Relaxed structures: RuAu4

The amount of Pt in strained RuAu4 was varied, by putting it in place of one Ru atom in cells of 35 and 20 atoms. In each cell the atoms and the lattice normal to the strained plane relaxed.

RuAu4 (R-3m), under +1.5% of biaxial strain in the (0001) plane ({111} on the underlying cubic axes), spin-polarized, relaxed in PBE:
{"group": "R-3m", "cell": {"a": 2.916, "c": 35.299}, "sites": [["Au", "6c", 0, 0, 0.2012], ["Au", "6c", 0, 0, 0.397], ["Ru", "3a", 0, 0, 0]]}

Pt substituting for Ru in RuAu4 (R-3m), under +1.5% of biaxial strain in the (0001) plane ({111} on the underlying cubic axes), 14.3% Pt, spin-polarized, relaxed in PBE:
{"group": "R-3", "cell": {"a": 7.714, "c": 35.371}, "sites": [["Au", "6c", 0, 0, 0.2008], ["Au", "6c", 0, 0, 0.3995], ["Au", "18f", 0.0426, 0.2379, 0.2691], ["Au", "18f", 0.0472, 0.2368, 0.8684], ["Au", "18f", 0.0473, 0.2398, 0.4659], ["Au", "18f", 0.0476, 0.2421, 0.0624], ["Pt", "3a", 0, 0, 0], ["Ru", "18f", 0.0316, 0.2149, 0.6663]]}

Pt substituting for Ru in RuAu4 (R-3m), under +1.5% of biaxial strain in the (0001) plane ({111} on the underlying cubic axes), 25% Pt, spin-polarized, relaxed in PBE:
{"group": "R-3m", "cell": {"a": 5.831, "c": 35.369}, "sites": [["Au", "6c", 0, 0, 0.2009], ["Au", "6c", 0, 0, 0.397], ["Au", "18h", 0.0001, 0.5001, 0.2011], ["Au", "18h", 0.0015, 0.5008, 0.3975], ["Pt", "3a", 0, 0, 0], ["Ru", "9e", 0, 0.5, 0]]}
